Crystal record: ZrNbSb (I4/mmm)

The starting structure is a calculated one, made by putting other elements into a structure from the Materials Project or the Crystallography Open Database and relaxing it with the learned potential PET-OMat.

Structure relaxed by r2SCAN in the program VASP. Relaxed separately: PBEsol (VASP) and the machine-learned potential PET-OMAD-S.

Computing times, on virtual CPUs of a shared Intel Xeon server
Method | k-points | One run
r2SCAN (VASP) | 10×10×10 | not given
r2SCAN (GPAW) | 10×10×10 | 14 min on 8 CPUs
PBEsol (VASP) | 10×10×10 | not given
mBEEF (VASP) | 10×10×10 | not given
PET-OMAD-S | n/a | under 1 s on 1 CPU
PBEsol+DMFT (w2dynamics) | 8×8×8 | not given
One run is the wall time to compute the 6-atom cell from scratch, at fixed geometry with those k-points, plus any analysis of its bands, orbitals and charges, which differs between methods. DMFT's k-points and times are for primitive cells, which can have fewer atoms, and one run covers its bands and all the iterations of its loop.

The density of states is a broadened average over interpolated bands, and can be 20% or more from the value at the Fermi level itself.

The crystal is tetragonal (I4/mmm). Its primitive cell in POSCAR format:
ZrNbSb
1.0
0 -4.1192 0
-4.1192 0 0
2.0596 -2.0596 -7.4963
Zr Nb Sb
2 2 2
Direct
0.1656 0.8344 0.6688
0.8344 0.1656 0.3312
0.5 0 0
0 0.5 0
0.3615 0.6385 0.277
0.6385 0.3615 0.723

Property | r2SCAN | PBEsol | PET-OMAD-S
Formation energy (eV/atom) | −0.626 | −0.578 | −0.575
Volume per atom (Å³) | 21.20 | 20.59 | 20.44
Bulk modulus (GPa) | n/a | n/a | 129
Density of states at E_F (states/eV per atom) | 0.54 | 0.57 | n/a

It has no band gap in r2SCAN, and the states at the Fermi level are mainly Zr d and Nb d. Dynamical mean-field theory (PBEsol+DMFT in w2dynamics; U = 3 eV and J = 0.48 eV on Nb d; a static U of 2 eV on Sb p) describes the paramagnet at 600 K. Such results depend on U and J, and some true Mott insulators stay metals. The paramagnet is a Fermi liquid. It has a mass enhancement of 1.1 and no large unscreened d moment.

At 0 K, PET-OMAD-S finds it unstable, with imaginary vibration in a supercell of 24 atoms (down to 77i cm⁻¹).